Relaxed structures: LuCu2Si2

Films of LuCu2Si2 with (100) faces were cut to different thicknesses. Each has the bulk's composition, and bare surfaces. The in-plane lattice was held at the bulk's, and all atoms relaxed.

LuCu2Si2 (I4/mmm), relaxed in r2SCAN:
{"group": "I4/mmm", "cell": {"a": 3.885, "c": 9.947}, "sites": [["Cu", "4d", 0, 0.5, 0.25], ["Lu", "2a", 0, 0, 0], ["Si", "4e", 0, 0, 0.384]]}

LuCu2Si2 (I4/mmm), relaxed in r2SCAN+SOC:
{"group": "I4/mmm", "cell": {"a": 3.882, "c": 9.948}, "sites": [["Cu", "4d", 0, 0.5, 0.25], ["Lu", "2a", 0, 0, 0], ["Si", "4e", 0, 0, 0.384]]}

The (100) surface of LuCu2Si2 (I4/mmm), 3.9 Å film, relaxed in r2SCAN:
10
Lattice="9.9468 0 0 0 3.8852 0 0 0 14.9289" pbc="T T F"
Si 1.227 1.943 6.333
Si 8.719 1.943 6.333
Cu 2.492 0 6.619
Cu 7.454 0 6.619
Lu 4.973 1.943 6.88
Lu 0 0 8.049
Cu 2.481 1.943 8.31
Cu 7.466 1.943 8.31
Si 3.746 0 8.596
Si 6.201 0 8.596

The (100) surface of LuCu2Si2 (I4/mmm), 3.9 Å film, relaxed in PBEsol:
10
Lattice="9.9186 0 0 0 3.8577 0 0 0 14.9289" pbc="T T F"
Si 1.23 1.929 6.327
Si 8.689 1.929 6.327
Cu 2.502 0 6.613
Cu 7.416 0 6.613
Lu 4.959 1.929 6.879
Lu 0 0 8.049
Cu 2.457 1.929 8.316
Cu 7.461 1.929 8.316
Si 3.73 0 8.602
Si 6.189 0 8.602

The (100) surface of LuCu2Si2 (I4/mmm), 3.9 Å film, relaxed in r2SCAN+SOC:
10
Lattice="9.9482 0 0 0 3.8824 0 0 0 14.9289" pbc="T T F"
Si 1.228 1.941 6.332
Si 8.72 1.941 6.332
Cu 2.495 0 6.619
Cu 7.454 0 6.619
Lu 4.974 1.941 6.886
Lu 0 0 8.043
Cu 2.48 1.941 8.31
Cu 7.469 1.941 8.31
Si 3.746 0 8.597
Si 6.202 0 8.597

The (100) surface of LuCu2Si2 (I4/mmm), 5.8 Å film, relaxed in r2SCAN:
15
Lattice="9.9468 0 0 0 3.8852 0 0 0 16.8577" pbc="T T F"
Si 1.164 1.943 6.322
Si 8.783 1.943 6.322
Cu 2.408 0 6.587
Cu 7.539 0 6.587
Lu 4.973 1.943 6.663
Lu 0 0 8.429
Si 3.793 0 8.429
Si 6.154 0 8.429
Cu 2.403 1.943 8.429
Cu 7.544 1.943 8.429
Lu 4.973 1.943 10.194
Cu 2.408 0 10.271
Cu 7.539 0 10.271
Si 1.164 1.943 10.536
Si 8.783 1.943 10.536

The (100) surface of LuCu2Si2 (I4/mmm), 5.8 Å film, relaxed in PBEsol:
15
Lattice="9.9186 0 0 0 3.8577 0 0 0 16.8577" pbc="T T F"
Si 1.168 1.929 6.321
Si 8.751 1.929 6.321
Cu 2.414 0 6.582
Cu 7.505 0 6.582
Lu 4.959 1.929 6.664
Lu 0 0 8.429
Si 3.779 0 8.429
Si 6.139 0 8.429
Cu 2.385 1.929 8.429
Cu 7.533 1.929 8.429
Lu 4.959 1.929 10.194
Cu 2.414 0 10.275
Cu 7.505 0 10.275
Si 1.168 1.929 10.537
Si 8.751 1.929 10.537

The (100) surface of LuCu2Si2 (I4/mmm), 5.8 Å film, relaxed in r2SCAN+SOC:
15
Lattice="9.9482 0 0 0 3.8824 0 0 0 16.8577" pbc="T T F"
Si 1.164 1.941 6.322
Si 8.785 1.941 6.322
Cu 2.409 0 6.588
Cu 7.539 0 6.588
Lu 4.974 1.941 6.667
Lu 0 0 8.429
Si 3.794 0 8.429
Si 6.155 0 8.429
Cu 2.402 1.941 8.429
Cu 7.546 1.941 8.429
Lu 4.974 1.941 10.191
Cu 2.409 0 10.27
Cu 7.539 0 10.27
Si 1.164 1.941 10.536
Si 8.785 1.941 10.536

The (100) surface of LuCu2Si2 (I4/mmm), 7.7 Å film, relaxed in r2SCAN:
20
Lattice="9.9468 0 0 0 3.8852 0 0 0 18.7866" pbc="T T F"
Si 1.179 1.943 6.32
Si 8.768 1.943 6.32
Cu 2.405 0 6.58
Cu 7.542 0 6.58
Lu 4.973 1.943 6.643
Lu 0 0 8.408
Si 3.805 0 8.409
Si 6.142 0 8.409
Cu 2.445 1.943 8.406
Cu 7.502 1.943 8.406
Cu 2.528 0 10.38
Cu 7.419 0 10.38
Si 1.168 1.943 10.377
Lu 4.973 1.943 10.379
Si 8.779 1.943 10.377
Lu 0 0 12.143
Cu 2.568 1.943 12.206
Cu 7.378 1.943 12.206
Si 3.794 0 12.466
Si 6.152 0 12.466

The (100) surface of LuCu2Si2 (I4/mmm), 7.7 Å film, relaxed in PBEsol:
20
Lattice="9.9186 0 0 0 3.8577 0 0 0 18.7866" pbc="T T F"
Si 1.18 1.929 6.331
Si 8.739 1.929 6.331
Cu 2.415 0 6.582
Cu 7.504 0 6.582
Lu 4.959 1.929 6.648
Lu 0 0 8.414
Si 3.794 0 8.421
Si 6.124 0 8.421
Cu 2.437 1.929 8.406
Cu 7.481 1.929 8.406
Cu 2.522 0 10.381
Cu 7.396 0 10.381
Si 1.165 1.929 10.365
Lu 4.959 1.929 10.372
Si 8.754 1.929 10.365
Lu 0 0 12.138
Cu 2.545 1.929 12.204
Cu 7.374 1.929 12.204
Si 3.779 0 12.455
Si 6.139 0 12.455

The (100) surface of LuCu2Si2 (I4/mmm), 7.7 Å film, relaxed in r2SCAN+SOC:
20
Lattice="9.9482 0 0 0 3.8824 0 0 0 18.7866" pbc="T T F"
Si 1.178 1.941 6.322
Si 8.77 1.941 6.322
Cu 2.406 0 6.582
Cu 7.542 0 6.582
Lu 4.974 1.941 6.648
Lu 0 0 8.408
Si 3.806 0 8.411
Si 6.142 0 8.411
Cu 2.445 1.941 8.406
Cu 7.503 1.941 8.406
Cu 2.529 0 10.38
Cu 7.419 0 10.38
Si 1.168 1.941 10.376
Lu 4.974 1.941 10.379
Si 8.78 1.941 10.376
Lu 0 0 12.138
Cu 2.568 1.941 12.205
Cu 7.38 1.941 12.205
Si 3.796 0 12.465
Si 6.153 0 12.465
